Monoclinic La2Nb2SiO9 from first principles

La2Nb2SiO9 was modelled from La2Ti2SiO9 (C2/m) by replacing Ti by Nb.

Method
The geometry is from r2SCAN (VASP, 520 eV cutoff) under symmetry constraints. Single-point runs followed with G0W0@r2SCAN (VASP). Values from PBEsol (VASP) and the machine-learned potential SevenNet-l3i5+D3(BJ) follow a separate relaxation.

Computing times, on virtual CPUs of a shared Intel Xeon server
Method | k-points | One run
r2SCAN (VASP) | 4×4×3 | 7.4 min on 16 CPUs
PBEsol (VASP) | 4×4×3 | 4.7 min on 12 CPUs
HSE06 (VASP) | 2×2×2 | 24 min on 16 CPUs
G0W0@r2SCAN (VASP) | 2×2×2 | 33 min on 16 CPUs
evGW@r2SCAN (VASP) | 2×2×1 | 35 min on 16 CPUs
SevenNet-l3i5+D3(BJ) | n/a | 2.4 s on 1 CPU
One run is the wall time to compute the 28-atom cell from scratch, at fixed geometry with those k-points, plus any analysis of its bands, orbitals and charges, which differs between methods.

The G0W0@r2SCAN gap is rough, as its basis and k-mesh aren't fully converged.

Structure
Monoclinic, C2/m (No. 12), with a = 17.072 Å, b = 5.750 Å, c = 7.982 Å, β = 111.5°
O 4h (0, 0.281, 1/2), 4i (0.0350, 0, 0.225), 4i (0.7561, 0, 0.138), 4i (0.3407, 0, 0.229), 4i (0.5342, 0, 0.197), 8j (0.1217, 0.253, 0.005), 8j (0.1654, 0.259, 0.495)
Si 4i (0.3340, 0, 0.021)
Nb 4g (0, 0.210, 0), 4i (0.4159, 0, 0.556)
La 4i (0.1040, 0, 0.709), 4i (0.2044, 0, 0.296)

Si has 4 O at 1.60 to 1.66 Å.

Properties
Property | r2SCAN | G0W0@r2SCAN | PBEsol | SevenNet-l3i5+D3(BJ)
Band gap (eV) | 0.48 | 1.59 | 0.24 | n/a
Formation energy (eV/atom) | −3.308 | n/a | −3.094 | −2.986
Volume per atom (Å³) | 13.02 | n/a | 12.78 | 13.14
Harmonic-mean electron mass (m_e) | 2.368 | n/a | n/a | n/a

In r2SCAN the gap is indirect; the valence edge is mainly Nb d; the conduction edge is mainly Nb d. evGW@r2SCAN tends to overestimate gaps. The self-consistent evGW@r2SCAN in the program VASP gives a band gap of 2.22 eV.